Relaxed structures: In3GaN4

In In3GaN4, every In atom was replaced by Sc, Ti or As. Each began in the structure of In3GaN4, and the atoms and the lattice relaxed within its symmetry.

In3GaN4 (P3m1), relaxed in optB88-vdW (SIESTA):
{"group": "P3m1", "cell": {"a": 3.512, "c": 11.459}, "sites": [["Ga", "1b", "1/3", "2/3", 0.0035], ["In", "1b", "1/3", "2/3", 0.5007], ["In", "1c", "2/3", "1/3", 0.2412], ["In", "1c", "2/3", "1/3", 0.7605], ["N", "1b", "1/3", "2/3", 0.175], ["N", "1b", "1/3", "2/3", 0.6923], ["N", "1c", "2/3", "1/3", 0.4328], ["N", "1c", "2/3", "1/3", 0.9539]]}

Ti3GaN4 (P3m1), relaxed in PBEsol (VASP):
{"group": "P3m1", "cell": {"a": 3.217, "c": 10.534}, "sites": [["Ga", "1b", "1/3", "2/3", 0.9981], ["N", "1b", "1/3", "2/3", 0.1857], ["N", "1b", "1/3", "2/3", 0.6925], ["N", "1c", "2/3", "1/3", 0.4385], ["N", "1c", "2/3", "1/3", 0.9402], ["Ti", "1b", "1/3", "2/3", 0.5034], ["Ti", "1c", "2/3", "1/3", 0.2543], ["Ti", "1c", "2/3", "1/3", 0.7474]]}

As3GaN4 (P3m1), unstable to distortion according to a learned potential, relaxed in optB88-vdW (SIESTA):
{"group": "P3m1", "cell": {"a": 3.125, "c": 15.419}, "sites": [["As", "1b", "1/3", "2/3", 0.4934], ["As", "1c", "2/3", "1/3", 0.2217], ["As", "1c", "2/3", "1/3", 0.7676], ["Ga", "1b", "1/3", "2/3", 0.0047], ["N", "1b", "1/3", "2/3", 0.1561], ["N", "1b", "1/3", "2/3", 0.7036], ["N", "1c", "2/3", "1/3", 0.4293], ["N", "1c", "2/3", "1/3", 0.9837]]}
